Relaxed structures: Mn2SeTe

In Mn2SeTe, every Mn atom was replaced by Zn or Hg. Each began in the structure of Mn2SeTe, and the atoms and the lattice relaxed within its symmetry.

Mn2SeTe (Cm), spin-polarized, relaxed in r2SCAN:
{"group": "Cm", "cell": {"a": 7.384, "b": 4.31, "c": 7.04, "beta": 90.62}, "sites": [["Mn", "2a", 0.1693, 0.5, 0.522], ["Mn", "2a", 0.3316, 0, 0.9788], ["Se", "2a", 0.1656, 0.5, 0.8802], ["Te", "2a", 0.3334, 0, 0.369]]}

Mn2SeTe (Cm), spin-polarized, relaxed in PBEsol:
{"group": "Cm", "cell": {"a": 7.135, "b": 4.205, "c": 6.817, "beta": 92.05}, "sites": [["Mn", "2a", 0.1775, 0.5, 0.5275], ["Mn", "2a", 0.3261, 0, 0.9716], ["Se", "2a", 0.16, 0.5, 0.8852], ["Te", "2a", 0.3364, 0, 0.3657]]}

Zn2SeTe (Cm), relaxed in r2SCAN:
{"group": "Cm", "cell": {"a": 7.206, "b": 4.164, "c": 6.839, "beta": 90.0}, "sites": [["Se", "2a", 0.3332, 0.5, 0.1243], ["Te", "2a", 0.1668, 0, 0.6276], ["Zn", "2a", 0.1665, 0, 0.0148], ["Zn", "2a", 0.3334, 0.5, 0.4833]]}

Hg2SeTe (Cm), relaxed in r2SCAN:
{"group": "Cm", "cell": {"a": 7.807, "b": 4.512, "c": 7.391, "beta": 90.01}, "sites": [["Hg", "2a", 0.1672, 0.5, 0.9869], ["Hg", "2a", 0.3328, 0, 0.5144], ["Se", "2a", 0.3336, 0, 0.8765], ["Te", "2a", 0.1664, 0.5, 0.3721]]}

Hg2SeTe (Cm), relaxed in PBEsol:
{"group": "Cm", "cell": {"a": 7.735, "b": 4.474, "c": 7.321, "beta": 90.0}, "sites": [["Hg", "2a", 0.1664, 0, 0.0134], ["Hg", "2a", 0.3336, 0.5, 0.4856], ["Se", "2a", 0.3329, 0.5, 0.1231], ["Te", "2a", 0.1671, 0, 0.6279]]}

Zn2SeTe (Cm), held on the lattice of Mn2SeTe, relaxed in r2SCAN:
{"group": "Cm", "cell": {"a": 7.386, "b": 4.309, "c": 7.04, "beta": 90.61}, "sites": [["Se", "2a", 0.3323, 0.5, 0.1257], ["Te", "2a", 0.1688, 0, 0.626], ["Zn", "2a", 0.1656, 0, 0.0139], ["Zn", "2a", 0.3334, 0.5, 0.4844]]}

Zn2SeTe (Cm), held on the lattice of Mn2SeTe, relaxed in PBEsol:
{"group": "Cm", "cell": {"a": 7.134, "b": 4.205, "c": 6.816, "beta": 92.02}, "sites": [["Se", "2a", 0.3305, 0.5, 0.1239], ["Te", "2a", 0.1731, 0, 0.6275], ["Zn", "2a", 0.1632, 0, 0.015], ["Zn", "2a", 0.3332, 0.5, 0.4837]]}
